Computed properties of Hf3GeN2 (P63/mmc)

The starting structure is a calculated one from the Open Quantum Materials Database.

We optimised the atoms and lattice with plane-wave r2SCAN in our DFT code, keeping the symmetry. For comparison we relaxed it with PBEsol (our DFT code), the machine-learned potential MACE-MPA-0 and the hybrid HSE06 (our DFT code).

Computing times, on virtual CPUs of a shared AMD EPYC server
Method | k-points | One run
r2SCAN (our DFT code) | 11×11×2 | 72 s on 1 CPU
r2SCAN (VASP) | 11×11×2 | not given
PBEsol (our DFT code) | 11×11×2 | 52 s on 1 CPU
r2SCAN (our DFT code, second run) | 11×11×2 | 41 s on 1 CPU
HSE06 (our DFT code) | 10×10×2 | 44 s on 8 CPUs
MACE-MPA-0 | n/a | under 1 s on 1 CPU
One run is the wall time to compute the 12-atom cell from scratch, at fixed geometry with those k-points, plus any analysis of its bands, orbitals and charges, which differs between methods.

HSE06 tends to make a metal's bands too wide and its moments too large, so a GGA is often nearer to measurement. The density of states is a broadened average over interpolated bands, and can be 20% or more from the value at the Fermi level itself.

Property | r2SCAN | PBEsol | MACE-MPA-0 | HSE06
Formation energy (eV/atom) | −1.416 | −1.446 | −1.346 | −1.345
Bulk modulus (GPa) | n/a | 208 | 194 | n/a
Density of states within 0.4 eV of E_F (states/eV per atom) | 0.30 | 0.31 | n/a | 0.24
Shear modulus (GPa) | n/a | 111 | 91 | n/a

At 0 K, PBEsol finds no imaginary vibration at the zone centre.

The crystal is hexagonal (P63/mmc). Its primitive cell in extended XYZ format, in Å:
12
Lattice="3.1827 0 0 -1.5913 2.7563 0 0 0 19.0286" pbc="T T T"
N 0 1.838 10.795
N 1.591 0.919 8.233
N 1.591 0.919 1.281
N 0 1.838 17.748
Ge 0 0 4.757
Ge 0 0 14.271
Hf 0 0 0
Hf 0 0 9.514
Hf 0 1.838 2.622
Hf 1.591 0.919 16.406
Hf 1.591 0.919 12.137
Hf 0 1.838 6.892